Crystal record: NiAu5Ag2 (I4/mmm)

This crystal was built from MnAu5Ag2 (I4/mmm) by replacing Mn by Ni.

PBEsol: plane-wave DFT (VASP), gave the structure
HSE06: hybrid DFT (our DFT code), at the PBEsol geometry
SevenNet-0: machine-learned potential, relaxed for itself
r2SCAN+rVV10: meta-GGA DFT (our DFT code), relaxed for itself

Computing times, on virtual CPUs of a shared AMD EPYC server
Method | k-points | One run
PBEsol (VASP) | 10×10×10 | not given
r2SCAN+rVV10 (our DFT code) | 10×10×10 | 71 s on 1 CPU
HSE06 (our DFT code) | 8×8×8 | 89 s on 12 CPUs
SevenNet-0 | n/a | under 1 s on 1 CPU
PBEsol+DMFT (w2dynamics) | 10×10×10 | not given
One run is the wall time to compute the 8-atom cell from scratch, at fixed geometry with those k-points, plus any analysis of its bands, orbitals and charges, which differs between methods. DMFT's k-points and times are for primitive cells, which can have fewer atoms, and one run covers its bands and all the iterations of its loop.

The properties listed below are for a state with no moment on Ni. HSE06 tends to make a metal's bands too wide and its moments too large, so a GGA is often nearer to measurement. The density of states is a broadened average over interpolated bands, and can be 20% or more from the value at the Fermi level itself.

The crystal is tetragonal (I4/mmm). Its primitive cell in POSCAR format:
NiAu5Ag2
1.0
0 -3.9932 0
-3.9932 0 0
1.9966 -1.9966 -8.0544
Ni Ag Au
1 2 5
Direct
0 0 0
0.2505 0.7495 0.499
0.7495 0.2505 0.501
0.5 0.5 0
0.6205 0.8795 0.759
0.3795 0.1205 0.241
0.1205 0.3795 0.759
0.8795 0.6205 0.241

Property | Method and value
Formation energy (eV/atom) | PBEsol gives 0.000, SevenNet-0 gives 0.020, r2SCAN+rVV10 gives 0.012
Volume per atom (Å³) | PBEsol gives 16.05, SevenNet-0 gives 17.24, r2SCAN+rVV10 gives 16.27
Bulk modulus (GPa) | SevenNet-0 gives 123
Density of states at E_F (states/eV per atom) | PBEsol gives 0.42, HSE06 gives 0.27, r2SCAN+rVV10 gives 0.39
Shear modulus (GPa) | SevenNet-0 gives 8
Debye temperature from elasticity (K) | SevenNet-0 gives 96
Highest phonon at Γ (cm⁻¹) | SevenNet-0 gives 137, r2SCAN+rVV10 gives 169

It has no band gap in PBEsol. It has none in HSE06 either. Dynamical mean-field theory (PBEsol+DMFT in w2dynamics; U = 8.5 eV and J = 0.93 eV on Ni d) describes the paramagnet at 600 K. Such results depend on U and J. The paramagnet is a Fermi liquid. It has a mass enhancement of 1.8 and no large unscreened d moment.

At 0 K, PBEsol in our DFT code finds no imaginary vibration at the zone centre.